Relaxed structures: ScIn3GaN5

One point defect at a time was put into ScIn3GaN5: N vacancy (next to 3 In and 1 Sc); N vacancy (next to 1 Ga and 3 In); In vacancy (site 2 of 3). The perfect cell has 30 atoms. Its lattice was held, and the atoms relaxed.

A neutral N vacancy (next to 3 In and 1 Sc) in ScIn3GaN5 (R3m), 30-atom cell, spin-polarized, relaxed in r2SCAN:
29
Lattice="-5.1742 -2.9873 0 0 -5.9747 0 1.7247 0.9958 14.0823" pbc="T T T"
Sc -3.45 -5.976 0.04
Sc -1.725 -2.987 0.008
Sc -0.001 0 0.04
N -3.419 -3.966 0.694
N -0.033 -3.965 0.696
N -1.726 -1.033 0.696
In -3.445 -3.98 2.885
In -0.005 -3.98 2.886
In -1.725 -1.002 2.886
N -3.454 -7.964 3.656
N -1.725 -4.983 3.656
N 0.004 -1.989 3.659
Ga -3.451 -7.965 5.594
Ga -1.725 -4.981 5.594
Ga 0.002 -1.99 5.597
N -3.447 -5.976 6.162
N 0 -5.972 6.162
N -1.726 -2.988 6.158
In -1.728 -2.989 8.349
In -3.444 -5.976 8.353
In 0.002 -5.97 8.353
N -3.453 -3.985 9.137
N 0 -3.976 9.134
N -1.718 -0.999 9.134
In -3.547 -4.039 11.294
In -0.003 -3.866 11.29
In -1.625 -1.057 11.29
N -3.452 -7.962 12.038
N -1.723 -4.983 12.038

A neutral N vacancy (next to 3 In and 1 Sc) in ScIn3GaN5 (R3m), 30-atom cell, spin-polarized, relaxed in PBEsol:
29
Lattice="-5.1604 -2.9793 0 0 -5.9587 0 1.7201 0.9931 14.0352" pbc="T T T"
Sc -3.44 -5.959 0.043
Sc -1.72 -2.979 0
Sc 0 0 0.043
N -3.407 -3.953 0.681
N -0.033 -3.953 0.681
N -1.72 -1.032 0.681
In -3.435 -3.97 2.865
In -0.005 -3.969 2.865
In -1.72 -0.999 2.865
N -3.444 -7.942 3.638
N -1.72 -4.97 3.638
N 0.004 -1.984 3.641
Ga -3.442 -7.944 5.578
Ga -1.72 -4.967 5.578
Ga 0.002 -1.985 5.582
N -3.438 -5.96 6.144
N 0 -5.956 6.144
N -1.722 -2.981 6.14
In -3.436 -5.961 8.329
In 0 -5.954 8.329
In -1.725 -2.982 8.327
N -3.446 -3.976 9.112
N -0.001 -3.966 9.111
N -1.715 -0.997 9.111
In -3.543 -4.032 11.263
In 0 -3.853 11.262
In -1.617 -1.053 11.262
N -3.44 -7.944 12.005
N -1.72 -4.966 12.005

A neutral N vacancy (next to 1 Ga and 3 In) in ScIn3GaN5 (R3m), 30-atom cell, spin-polarized, relaxed in r2SCAN:
29
Lattice="-5.1742 -2.9873 0 0 -5.9747 0 1.7247 0.9958 14.0823" pbc="T T T"
Sc -3.442 -5.975 0.068
Sc 0.003 -5.968 0.068
Sc -1.726 -2.988 0.067
N -3.454 -3.986 0.719
N 0.003 -3.971 0.72
N -1.713 -0.999 0.72
In -3.558 -4.046 2.886
In -0.006 -3.85 2.886
In -1.612 -1.068 2.886
N -3.456 -7.963 3.629
N -1.725 -4.986 3.629
Ga -3.453 -7.967 5.551
Ga -1.727 -4.981 5.551
Ga -0.002 -1.992 5.767
N -3.467 -5.967 6.124
N -1.712 -2.98 6.122
N -0.002 -0.019 6.124
In -3.444 -5.978 8.347
In 0 -5.968 8.347
In -1.733 -2.992 8.346
N -3.453 -3.985 9.111
N -0.001 -3.98 9.107
N -1.723 -0.998 9.107
In -3.448 -3.982 11.277
In 0.001 -3.983 11.27
In -1.724 -0.995 11.27
N -3.449 -7.963 12.064
N -1.722 -4.98 12.064
N -0.001 -1.992 12.063

A neutral N vacancy (next to 1 Ga and 3 In) in ScIn3GaN5 (R3m), 30-atom cell, spin-polarized, relaxed in PBEsol:
29
Lattice="-5.1604 -2.9793 0 0 -5.9587 0 1.7201 0.9931 14.0352" pbc="T T T"
Sc -3.434 -5.961 0.071
Sc 0.001 -5.952 0.071
Sc -1.725 -2.982 0.071
N -3.45 -3.978 0.71
N 0 -3.96 0.71
N -1.709 -0.999 0.71
In -3.556 -4.039 2.87
In -0.001 -3.837 2.87
In -1.604 -1.062 2.87
N -3.442 -7.944 3.61
N -1.72 -4.967 3.61
Ga -1.72 -4.966 5.534
Ga -3.441 -1.986 5.534
Ga 0 -1.986 5.74
N -3.453 -5.951 6.102
N -1.708 -2.972 6.102
N 0 -0.015 6.102
In -3.435 -5.96 8.319
In 0.001 -5.954 8.319
In -1.726 -2.983 8.319
N -3.442 -3.973 9.085
N 0 -3.97 9.08
N -1.718 -0.994 9.08
In -3.44 -3.972 11.246
In 0 -3.973 11.238
In -1.72 -0.993 11.238
N -3.44 -7.943 12.031
N -1.718 -4.967 12.031
N -0.002 -1.987 12.03

A neutral In vacancy (site 2 of 3) in ScIn3GaN5 (R3m), 30-atom cell, spin-polarized, relaxed in r2SCAN:
29
Lattice="-5.1742 -2.9873 0 0 -5.9747 0 1.7247 0.9958 14.0823" pbc="T T T"
Sc -3.463 -5.986 0.071
Sc -1.741 -2.994 0.071
Sc -0.009 -0.005 0.067
N -3.464 -3.993 0.729
N -0.015 -3.99 0.729
N -1.735 -1.002 0.728
In -3.464 -3.99 2.883
In -0.013 -3.992 2.883
In -1.732 -1 2.883
N -1.738 -4.984 3.664
N -3.46 -1.998 3.658
N -0.011 -2 3.664
Ga -1.765 -4.966 5.59
Ga -3.429 -1.98 5.581
Ga -0.009 -2.033 5.59
N -0.011 -0.006 5.953
N -3.46 -5.982 6.139
N -1.737 -2.993 6.139
In -3.379 -6.014 8.309
In -1.724 -2.907 8.309
N -1.687 -0.974 9.117
N -3.273 -4.083 9.188
N 0.002 -3.781 9.188
In -1.721 -0.994 11.223
In -3.476 -3.984 11.306
In -0.014 -4.005 11.306
N -1.741 -4.994 12.082
N -3.45 -1.992 12.076
N -0.021 -1.998 12.082

A neutral In vacancy (site 2 of 3) in ScIn3GaN5 (R3m), 30-atom cell, spin-polarized, relaxed in PBEsol:
29
Lattice="-5.1604 -2.9793 0 0 -5.9587 0 1.7201 0.9931 14.0352" pbc="T T T"
Sc -3.441 -5.958 0.076
Sc -1.72 -2.98 0.076
Sc 0.001 0 0.074
N -3.441 -3.972 0.716
N 0 -3.973 0.716
N -1.72 -0.993 0.714
In -3.445 -3.97 2.87
In 0 -3.977 2.87
In -1.716 -0.991 2.869
N -1.723 -4.964 3.642
N -3.437 -1.984 3.642
N 0 -1.99 3.642
Ga -1.728 -4.962 5.576
Ga -3.433 -1.982 5.576
Ga 0 -1.995 5.576
N 0 0 5.945
N -3.44 -5.959 6.116
N -1.72 -2.979 6.116
In -3.44 -5.959 8.273
In -1.72 -2.979 8.273
N -3.33 -4.036 9.139
N 0 -3.845 9.139
N -1.83 -1.057 9.139
In -3.453 -3.965 11.244
In 0 -3.987 11.244
In -1.707 -0.985 11.243
N -1.723 -4.964 12.044
N -3.438 -1.985 12.043
N 0 -1.989 12.044
